HgMg3S4 (P-4m2)

HgMg3S4 was derived from HgZn3S4 (P-4m2; itself made from ZnS by substitution) by replacing Zn by Mg.

How was it computed?
PBEsol: plane-wave DFT (VASP), gave the structure
HSE06@PBE: hybrid DFT (GPAW), at the PBEsol geometry

Computing times, on virtual CPUs of a shared Intel Xeon server
Method | k-points | One run
PBEsol (VASP) | 6×6×2 | not given
rSCAN (VASP) | 6×6×2 | not given
HSE06@PBE (GPAW) | 4×4×1 | 79 s on 2 CPUs
One run is the wall time to compute the 8-atom cell from scratch, at fixed geometry with those k-points, plus any analysis of its bands, orbitals and charges, which differs between methods.

Spin-orbit coupling is left out of the properties listed below, though the crystal holds Hg. The formation energy's elemental references include the S8 molecule. For the thermal conductivity, force constants were fitted to randomly displaced supercells, with k-meshes of their own, for the phonons' Boltzmann equation with three-phonon, four-phonon and isotope scattering. The crystal is perfect, ordered and at its 0 K volume, and conduction by electrons is left out. With PBEsol, half of 51 measured crystals came within a fifth and nine in ten within a factor of 1.7, not counting the softest and most anharmonic, for which no value is given. Heat that tunnels between modes is added, by Wigner's formula. A random alloy can conduct several times less than an ordered one. A learned potential lacks long-range dipole forces, and is typically 10 to 25% from DFT.

Where are the atoms?
The crystal is tetragonal (P-4m2). Its primitive cell in fractional coordinates:
a, b, c = 4.06, 4.06, 11.273 Å; α, β, γ = 90°, 90°, 90°
S 0.5 0 0.6222
S 0 0.5 0.8646
S 0.5 0 0.1354
S 0 0.5 0.3778
Mg 0 0 0.2557
Mg 0.5 0.5 0.5
Mg 0 0 0.7443
Hg 0.5 0.5 0

What does the calculation predict?
Property | Method and value
Band gap (eV) | PBEsol gives 1.77, HSE06@PBE gives 2.86
Formation energy (eV/atom) | PBEsol gives −1.098
Volume per atom (Å³) | PBEsol gives 23.22
Mean lattice thermal conductivity at 300 K (W/(m K)) | PBEsol gives 3.86

In PBEsol the gap is direct; the valence edge is mainly S p; the conduction edge is mainly S s and Hg s.

What is known of its stability?
At 0 K, PBEsol finds no imaginary vibration at the zone centre.